Relaxed structures: NaCl

A uniaxial stress strained NaCl along [111]. Positive strain is tensile. The atoms and the rest of the lattice relaxed, so that the only stress is the imposed one.

NaCl (Fm-3m), -3% uniaxial strain along [111], relaxed in PBEsol (VASP):
{"group": "R-3m", "cell": {"a": 3.994, "c": 9.399}, "sites": [["Cl", "3b", 0, 0, 0.5], ["Na", "3a", 0, 0, 0]]}

NaCl (Fm-3m), -1.5% uniaxial strain along [111], relaxed in PBEsol (VASP):
{"group": "R-3m", "cell": {"a": 3.974, "c": 9.544}, "sites": [["Cl", "3b", 0, 0, 0.5], ["Na", "3a", 0, 0, 0]]}

NaCl (Fm-3m), +1.5% uniaxial strain along [111], relaxed in PBEsol (VASP):
{"group": "R-3m", "cell": {"a": 3.938, "c": 9.835}, "sites": [["Cl", "3b", 0, 0, 0.5], ["Na", "3a", 0, 0, 0]]}

NaCl (Fm-3m), +3% uniaxial strain along [111], relaxed in PBEsol (VASP):
{"group": "R-3m", "cell": {"a": 3.922, "c": 9.981}, "sites": [["Cl", "3b", 0, 0, 0.5], ["Na", "3a", 0, 0, 0]]}

NaCl (Fm-3m), +3% uniaxial strain along [111], other dimensions held, relaxed in PBEsol (VASP):
{"group": "R-3m", "cell": {"a": 3.956, "c": 9.981}, "sites": [["Cl", "3b", 0, 0, 0.5], ["Na", "3a", 0, 0, 0]]}
